Relaxed structures: PbSnPF

Hydrostatic pressure was applied to PbSnPF. The atoms and the lattice relaxed at each pressure.

PbSnPF (Amm2), at 1 GPa, relaxed in PBEsol (VASP):
{"group": "Amm2", "cell": {"a": 3.746, "b": 3.73, "c": 12.458}, "sites": [["F", "2a", 0, 0, 0.3651], ["P", "2b", 0.5, 0, 0.6693], ["Pb", "2a", 0, 0, 0.0963], ["Sn", "2b", 0.5, 0, 0.8692]]}

PbSnPF (Amm2), at 2 GPa, relaxed in PBEsol (VASP):
{"group": "Amm2", "cell": {"a": 3.739, "b": 3.715, "c": 12.272}, "sites": [["F", "2a", 0, 0, 0.3648], ["P", "2b", 0.5, 0, 0.6684], ["Pb", "2a", 0, 0, 0.0961], ["Sn", "2b", 0.5, 0, 0.8707]]}

PbSnPF (Amm2), at 4 GPa, relaxed in PBEsol (VASP):
{"group": "Amm2", "cell": {"a": 3.739, "b": 3.697, "c": 11.894}, "sites": [["F", "2a", 0, 0, 0.3633], ["P", "2b", 0.5, 0, 0.6659], ["Pb", "2a", 0, 0, 0.0972], ["Sn", "2b", 0.5, 0, 0.8736]]}
